Relaxed structures: InSb

Films of InSb with (010) faces were cut to different thicknesses. Each has the bulk's composition, and bare surfaces. The in-plane lattice was held at the bulk's, and all atoms relaxed.

InSb (Pmmn), relaxed in PBE (VASP):
{"group": "Pmmn", "origin": 2, "cell": {"a": 5.953, "b": 5.994, "c": 3.201}, "sites": [["In", "2a", 0.25, 0.25, 0.9854], ["Sb", "2b", 0.25, 0.75, 0.759]]}

The (010) surface of InSb (Pmmn), 6.0 Å film, relaxed in PBE (VASP):
4
Lattice="3.2011 0 0 0 5.9498 0 0 0 15.9934" pbc="T T F"
Sb 2.401 0 6.175
In 2.401 2.975 7.08
In 0.801 0 8.913
Sb 0.8 2.975 9.818

The (010) surface of InSb (Pmmn), 9.0 Å film, relaxed in PBE (VASP):
6
Lattice="3.2011 0 0 0 5.9498 0 0 0 18.9868" pbc="T T F"
Sb 2.854 0 6.474
In 2.608 2.975 6.667
In 0.028 0 9.493
Sb 1.107 2.975 9.493
In 2.608 2.975 12.32
Sb 2.854 0 12.513

The (010) surface of InSb (Pmmn), 12.0 Å film, relaxed in PBE (VASP):
8
Lattice="3.2011 0 0 0 5.9498 0 0 0 21.9802" pbc="T T F"
Sb 2.118 0 6.097
In 2.126 2.975 6.904
In 0.391 0 8.875
Sb 0.523 2.975 9.661
Sb 2.678 0 12.319
In 2.81 2.975 13.106
In 1.075 0 15.076
Sb 1.083 2.975 15.884

The (010) surface of InSb (Pmmn), 15.0 Å film, relaxed in PBE (VASP):
10
Lattice="3.2011 0 0 0 5.9498 0 0 0 24.9736" pbc="T T F"
Sb 2.597 0 6.329
In 2.55 2.975 6.722
In 0.022 0 9.317
Sb 0.966 2.975 9.51
Sb 2.711 0 12.487
In 0.277 2.975 12.487
Sb 0.966 2.975 15.464
In 0.022 0 15.656
In 2.55 2.975 18.251
Sb 2.597 0 18.644
